Crystal record: BaNi4PbSi2 (P-6m2)

BaNi4PbSi2 was derived from CaNi4PbSi2 (P-6m2; itself made from CaNi2Si by substitution) by replacing Ca by Ba.

How was it computed?
Quantum ESPRESSO relaxed the cell in PBEsol, with GBRV 1.5 ultrasoft PBEsol pseudopotentials, cutoffs of 45 Ry for the orbitals and 360 Ry for the density, and Gaussian smearing of 0.1 eV. A copy was also relaxed with the machine-learned potential SevenNet-0.

Computing times, on virtual CPUs of a shared server
Method | k-points | One run
PBEsol (Quantum ESPRESSO) | 10×10×4 | 2.7 min on 6 CPUs
r2SCAN (VASP) | 10×10×4 | not given
SevenNet-0 | n/a | under 1 s on 1 CPU
One run is the wall time to compute the 8-atom cell from scratch, at fixed geometry with those k-points, plus any analysis of its bands, orbitals and charges, which differs between methods.

The density of states is a broadened average over interpolated bands, and can be 20% or more from the value at the Fermi level itself. The properties listed below are for a state with no moment on Ni.

What does the calculation predict?
Property | PBEsol | SevenNet-0
Formation energy (eV/atom) | −0.305 | −0.300
Volume per atom (Å³) | 16.90 | 18.10
Bulk modulus (GPa) | n/a | 68
Density of states at E_F (states/eV per atom) | 0.70 | n/a

It has no band gap in PBEsol.

What is known of its stability?
At 0 K, SevenNet-0 finds no imaginary vibration in a supercell of 32 atoms.

Where are the atoms?
The crystal is hexagonal, P-6m2 (No. 187), with a = 3.912 Å, c = 10.202 Å. Its sites are Si 2g (0, 0, 0.2574); Ba 1c (1/3, 2/3, 0); Ni 2i (2/3, 1/3, 0.2388), 2h (1/3, 2/3, 0.3435); Pb 1f (2/3, 1/3, 1/2).